Relaxed structures: MnPtFe6

One point defect at a time was put into MnPtFe6: Fe-on-Mn antisite; Pt vacancy. The perfect cell has 32 atoms. Its lattice was held, and the atoms relaxed.

MnPtFe6 (P4/mmm), spin-polarized, relaxed in PBEsol (doubtful):
{"group": "P4/mmm", "cell": {"a": 3.535, "c": 7.114}, "sites": [["Fe", "1c", 0.5, 0.5, 0], ["Fe", "1d", 0.5, 0.5, 0.5], ["Fe", "4i", 0, 0.5, 0.2647], ["Mn", "1b", 0, 0, 0.5], ["Pt", "1a", 0, 0, 0]]}

A neutral Fe-on-Mn antisite in MnPtFe6 (P4/mmm), 32-atom cell, spin-polarized, relaxed in PBEsol (doubtful):
{"group": "I4/mmm", "cell": {"a": 7.07, "c": 14.228}, "sites": [["Fe", "2a", 0, 0, 0], ["Fe", "8f", 0.25, 0.25, 0.25], ["Fe", "8h", 0.2484, 0.2484, 0], ["Fe", "16n", 0, 0.2496, 0.1179], ["Fe", "16n", 0, 0.2502, 0.3826], ["Mn", "2b", 0, 0, 0.5], ["Mn", "4c", 0, 0.5, 0], ["Pt", "4d", 0, 0.5, 0.25], ["Pt", "4e", 0, 0, 0.2505]]}

A neutral Pt vacancy in MnPtFe6 (P4/mmm), 32-atom cell, spin-polarized, relaxed in PBEsol (doubtful):
{"group": "I4/mmm", "cell": {"a": 7.07, "c": 14.228}, "sites": [["Fe", "8f", 0.25, 0.25, 0.25], ["Fe", "8h", 0.2327, 0.2327, 0], ["Fe", "16n", 0, 0.2459, 0.1317], ["Fe", "16n", 0, 0.2513, 0.3684], ["Mn", "4d", 0, 0.5, 0.25], ["Mn", "4e", 0, 0, 0.25], ["Pt", "2b", 0, 0, 0.5], ["Pt", "4c", 0, 0.5, 0]]}
